Relaxed structures: ZrPd2Sb

One point defect at a time was put into ZrPd2Sb: Pd vacancy; Sb-on-Pd antisite; Zr vacancy. The perfect cell has 32 atoms. Its lattice was held, and the atoms relaxed.

A neutral Pd vacancy in ZrPd2Sb (P63/mmc), 32-atom cell, relaxed in r2SCAN:
{"group": "P3m1", "cell": {"a": 8.9, "c": 8.715}, "sites": [["Pd", "1a", 0, 0, 0.1085], ["Pd", "1a", 0, 0, 0.4253], ["Pd", "1c", "2/3", "1/3", 0.9139], ["Pd", "3d", 0.0012, 0.5006, 0.3994], ["Pd", "3d", 0.0066, 0.5033, 0.0892], ["Pd", "3d", 0.1673, 0.3347, 0.8995], ["Pd", "3d", 0.1684, 0.3368, 0.5868], ["Sb", "1b", "1/3", "2/3", 0.5004], ["Sb", "1b", "1/3", "2/3", 0.9889], ["Sb", "3d", 0.33, 0.165, 0.0024], ["Sb", "3d", 0.3542, 0.1771, 0.5159], ["Zr", "1a", 0, 0, 0.7509], ["Zr", "1c", "2/3", "1/3", 0.2545], ["Zr", "3d", 0.1639, 0.3279, 0.2522], ["Zr", "3d", 0.511, 0.0219, 0.7426]]}

A neutral Pd vacancy in ZrPd2Sb (P63/mmc), 32-atom cell, relaxed in PBEsol:
{"group": "P3m1", "cell": {"a": 8.86, "c": 8.59}, "sites": [["Pd", "1b", "1/3", "2/3", 0.9139], ["Pd", "1c", "2/3", "1/3", 0.1048], ["Pd", "1c", "2/3", "1/3", 0.4242], ["Pd", "3d", 0.163, 0.326, 0.0881], ["Pd", "3d", 0.166, 0.332, 0.4006], ["Pd", "3d", 0.3305, 0.1652, 0.5862], ["Pd", "3d", 0.3334, 0.1667, 0.9013], ["Sb", "1a", 0, 0, 0.4995], ["Sb", "1a", 0, 0, 0.985], ["Sb", "3d", 0.0212, 0.5106, 0.5168], ["Sb", "3d", 0.5011, 0.0023, 0.0033], ["Zr", "1b", "1/3", "2/3", 0.2544], ["Zr", "1c", "2/3", "1/3", 0.751], ["Zr", "3d", 0.1764, 0.3528, 0.7433], ["Zr", "3d", 0.3389, 0.1695, 0.2517]]}

A neutral Sb-on-Pd antisite in ZrPd2Sb (P63/mmc), 32-atom cell, relaxed in r2SCAN:
{"group": "P3m1", "cell": {"a": 8.9, "c": 8.715}, "sites": [["Pd", "1a", 0, 0, 0.0928], ["Pd", "1a", 0, 0, 0.3977], ["Pd", "1c", "2/3", "1/3", 0.9482], ["Pd", "3d", 0.0063, 0.5031, 0.0905], ["Pd", "3d", 0.0132, 0.5066, 0.4025], ["Pd", "3d", 0.1577, 0.3154, 0.5891], ["Pd", "3d", 0.1595, 0.3191, 0.9019], ["Sb", "1b", "1/3", "2/3", 0.5112], ["Sb", "1b", "1/3", "2/3", 0.9931], ["Sb", "1c", "2/3", "1/3", 0.6564], ["Sb", "3d", 0.3286, 0.1643, 0.4703], ["Sb", "3d", 0.3308, 0.1654, 0.0118], ["Zr", "1a", 0, 0, 0.7475], ["Zr", "1c", "2/3", "1/3", 0.2701], ["Zr", "3d", 0.0351, 0.5175, 0.7503], ["Zr", "3d", 0.1711, 0.3421, 0.2447]]}

A neutral Sb-on-Pd antisite in ZrPd2Sb (P63/mmc), 32-atom cell, relaxed in PBEsol:
{"group": "P3m1", "cell": {"a": 8.86, "c": 8.59}, "sites": [["Pd", "1b", "1/3", "2/3", 0.9385], ["Pd", "1c", "2/3", "1/3", 0.0909], ["Pd", "1c", "2/3", "1/3", 0.3982], ["Pd", "3d", 0.1618, 0.3237, 0.4071], ["Pd", "3d", 0.1652, 0.3303, 0.0926], ["Pd", "3d", 0.3447, 0.1724, 0.9037], ["Pd", "3d", 0.348, 0.174, 0.5887], ["Sb", "1a", 0, 0, 0.5116], ["Sb", "1a", 0, 0, 0.996], ["Sb", "1b", "1/3", "2/3", 0.6429], ["Sb", "3d", 0.5009, 0.0019, 0.0095], ["Sb", "3d", 0.5036, 0.0073, 0.4698], ["Zr", "1b", "1/3", "2/3", 0.2659], ["Zr", "1c", "2/3", "1/3", 0.748], ["Zr", "3d", 0.1513, 0.3027, 0.7527], ["Zr", "3d", 0.3234, 0.1617, 0.2452]]}

A neutral Zr vacancy in ZrPd2Sb (P63/mmc), 32-atom cell, relaxed in r2SCAN:
{"group": "P-6m2", "cell": {"a": 8.9, "c": 8.715}, "sites": [["Pd", "2g", 0, 0, 0.1574], ["Pd", "2i", "2/3", "1/3", 0.346], ["Pd", "6n", 0.0146, 0.5073, 0.1588], ["Pd", "6n", 0.163, 0.326, 0.3442], ["Sb", "2h", "1/3", "2/3", 0.2608], ["Sb", "6n", 0.3395, 0.1698, 0.2381], ["Zr", "1b", 0, 0, 0.5], ["Zr", "3j", 0.1656, 0.3312, 0], ["Zr", "3k", 0.5006, 0.0012, 0.5]]}

A neutral Zr vacancy in ZrPd2Sb (P63/mmc), 32-atom cell, relaxed in PBEsol:
{"group": "P-6m2", "cell": {"a": 8.86, "c": 8.59}, "sites": [["Pd", "2g", 0, 0, 0.3446], ["Pd", "2h", "1/3", "2/3", 0.1585], ["Pd", "6n", 0.0084, 0.5042, 0.3427], ["Pd", "6n", 0.3482, 0.1741, 0.1597], ["Sb", "2i", "2/3", "1/3", 0.2659], ["Sb", "6n", 0.1632, 0.3264, 0.2361], ["Zr", "1d", "1/3", "2/3", 0.5], ["Zr", "3j", 0.0013, 0.5006, 0], ["Zr", "3k", 0.332, 0.166, 0.5]]}
